Relaxed structures: Ge3Si3C8

The amount of P in Ge3Si3C8 was varied, by putting it in place of one Si atom (site 2 of 3) in cells of 56 and 28 atoms. In each cell the atoms and the lattice relaxed.

Ge3Si3C8 (R3m), relaxed in r2SCAN+SOC:
{"group": "R3m", "cell": {"a": 3.094, "c": 52.945}, "sites": [["C", "3a", 0, 0, 0.0387], ["C", "3a", 0, 0, 0.1771], ["C", "3a", 0, 0, 0.3253], ["C", "3a", 0, 0, 0.429], ["C", "3a", 0, 0, 0.4593], ["C", "3a", 0, 0, 0.6078], ["C", "3a", 0, 0, 0.715], ["C", "3a", 0, 0, 0.8907], ["Ge", "3a", 0, 0, 0.1397], ["Ge", "3a", 0, 0, 0.2877], ["Ge", "3a", 0, 0, 0.5707], ["Si", "3a", 0, 0, 0.0033], ["Si", "3a", 0, 0, 0.7504], ["Si", "3a", 0, 0, 0.8553]]}

P substituting for Si (site 2 of 3) in Ge3Si3C8 (R3m), 8.33% P, relaxed in r2SCAN:
{"group": "R3m", "cell": {"a": 6.186, "c": 52.84}, "sites": [["C", "3a", 0, 0, 0.0389], ["C", "3a", 0, 0, 0.1771], ["C", "3a", 0, 0, 0.325], ["C", "3a", 0, 0, 0.4295], ["C", "3a", 0, 0, 0.46], ["C", "3a", 0, 0, 0.6079], ["C", "3a", 0, 0, 0.7149], ["C", "3a", 0, 0, 0.8894], ["C", "9b", 0.0001, 0.5001, 0.429], ["C", "9b", 0.0016, 0.5008, 0.6076], ["C", "9b", 0.0034, 0.5017, 0.0387], ["C", "9b", 0.1668, 0.3335, 0.6586], ["C", "9b", 0.1668, 0.3336, 0.7926], ["C", "9b", 0.1669, 0.3338, 0.224], ["C", "9b", 0.1685, 0.337, 0.0483], ["C", "9b", 0.1704, 0.3407, 0.5108], ["Ge", "3a", 0, 0, 0.1397], ["Ge", "3a", 0, 0, 0.2874], ["Ge", "3a", 0, 0, 0.5708], ["Ge", "9b", 0, 0.5, 0.2878], ["Ge", "9b", 0.1672, 0.3343, 0.9039], ["Ge", "9b", 0.1677, 0.3354, 0.473], ["P", "3a", 0, 0, 0.8553], ["Si", "3a", 0, 0, 0.0034], ["Si", "3a", 0, 0, 0.7502], ["Si", "9b", 0.0004, 0.5002, 0.0032], ["Si", "9b", 0.0038, 0.5019, 0.8556], ["Si", "9b", 0.1669, 0.3337, 0.0837]]}

P substituting for Si (site 2 of 3) in Ge3Si3C8 (R3m), 8.33% P, relaxed in PBEsol:
{"group": "R3m", "cell": {"a": 6.176, "c": 52.822}, "sites": [["C", "3a", 0, 0, 0.0391], ["C", "3a", 0, 0, 0.1769], ["C", "3a", 0, 0, 0.325], ["C", "3a", 0, 0, 0.4297], ["C", "3a", 0, 0, 0.4598], ["C", "3a", 0, 0, 0.6079], ["C", "3a", 0, 0, 0.7147], ["C", "3a", 0, 0, 0.8893], ["C", "9b", 0.0001, 0.5001, 0.4291], ["C", "9b", 0.0018, 0.5009, 0.6076], ["C", "9b", 0.0034, 0.5017, 0.0389], ["C", "9b", 0.1668, 0.3335, 0.6587], ["C", "9b", 0.1668, 0.3336, 0.7924], ["C", "9b", 0.1669, 0.3338, 0.224], ["C", "9b", 0.1686, 0.3371, 0.0482], ["C", "9b", 0.1707, 0.3414, 0.5107], ["Ge", "3a", 0, 0, 0.1396], ["Ge", "3a", 0, 0, 0.2875], ["Ge", "3a", 0, 0, 0.5709], ["Ge", "9b", 0, 0.5, 0.2879], ["Ge", "9b", 0.1671, 0.3341, 0.9039], ["Ge", "9b", 0.1677, 0.3355, 0.4729], ["P", "3a", 0, 0, 0.8553], ["Si", "3a", 0, 0, 0.0035], ["Si", "3a", 0, 0, 0.7502], ["Si", "9b", 0.0005, 0.5002, 0.0033], ["Si", "9b", 0.0038, 0.5019, 0.8556], ["Si", "9b", 0.1669, 0.3338, 0.0837]]}

P substituting for Si (site 2 of 3) in Ge3Si3C8 (R3m), 16.7% P, relaxed in r2SCAN:
28
Lattice="3.0951 0 0 1.5476 -2.6805 0 1.5476 0.8935 -35.1516" pbc="T T T"
Si 3.095 -1.787 -34.954
C 3.095 -1.787 -33.074
C 4.643 -0.893 -32.572
Si 4.643 -0.893 -30.704
C 3.095 0 -30.057
C 3.095 0 -28.453
Ge 3.095 -1.787 -27.752
C 3.095 -1.787 -25.743
P 4.643 -0.893 -25.19
C 4.643 -0.893 -23.417
Ge 3.095 0 -22.681
C 3.095 0 -20.734
Ge 3.095 -1.787 -20.016
C 3.095 -1.787 -18.042
Si 1.548 -0.893 -17.433
C 1.548 -0.893 -15.562
C 3.095 0 -15.06
Si 3.095 0 -13.184
C 3.095 -1.787 -12.552
C 3.095 -1.787 -10.948
Ge 1.548 -0.893 -10.223
C 1.548 -0.893 -8.241
Si 3.095 0 -7.632
C 3.095 0 -5.759
Ge 3.095 -1.787 -5.054
C 3.095 -1.787 -3.085
Ge 1.548 -0.893 -2.389
C 1.548 -0.893 -0.396

P substituting for Si (site 2 of 3) in Ge3Si3C8 (R3m), 16.7% P, relaxed in PBEsol:
28
Lattice="3.0883 0 0 1.5442 -2.6746 0 1.5442 0.8915 -35.1571" pbc="T T T"
Si 3.088 -1.783 -34.955
C 3.088 -1.783 -33.072
C 4.632 -0.892 -32.586
Si 4.632 -0.892 -30.715
C 3.088 0 -30.058
C 3.088 0 -28.472
Ge 3.088 -1.783 -27.762
C 3.088 -1.783 -25.754
P 4.632 -0.892 -25.195
C 4.632 -0.892 -23.425
Ge 3.088 0 -22.679
C 3.088 0 -20.735
Ge 3.088 -1.783 -20.011
C 3.088 -1.783 -18.041
Si 1.544 -0.892 -17.429
C 1.544 -0.892 -15.554
C 3.088 0 -15.066
Si 3.088 0 -13.186
C 3.088 -1.783 -12.546
C 3.088 -1.783 -10.96
Ge 1.544 -0.892 -10.225
C 1.544 -0.892 -8.247
Si 3.088 0 -7.635
C 3.088 0 -5.761
Ge 3.088 -1.783 -5.053
C 3.088 -1.783 -3.086
Ge 1.544 -0.892 -2.385
C 1.544 -0.892 -0.395

P substituting for Si (site 2 of 3) in Ge3Si3C8 (R3m), 16.7% P, relaxed in r2SCAN+SOC:
28
Lattice="3.0951 0 0 1.5476 -2.6805 0 1.5476 0.8935 -35.1499" pbc="T T T"
Si 3.095 -1.787 -34.952
C 3.095 -1.787 -33.072
C 4.643 -0.893 -32.57
Si 4.643 -0.893 -30.702
C 3.095 0 -30.055
C 3.095 0 -28.451
Ge 3.095 -1.787 -27.75
C 3.095 -1.787 -25.742
P 4.643 -0.893 -25.189
C 4.643 -0.893 -23.416
Ge 3.095 0 -22.681
C 3.095 0 -20.734
Ge 3.095 -1.787 -20.015
C 3.095 -1.787 -18.042
Si 1.548 -0.893 -17.433
C 1.548 -0.893 -15.562
C 3.095 0 -15.059
Si 3.095 0 -13.183
C 3.095 -1.787 -12.552
C 3.095 -1.787 -10.948
Ge 1.548 -0.893 -10.222
C 1.548 -0.893 -8.241
Si 3.095 0 -7.632
C 3.095 0 -5.758
Ge 3.095 -1.787 -5.054
C 3.095 -1.787 -3.085
Ge 1.548 -0.893 -2.389
C 1.548 -0.893 -0.396
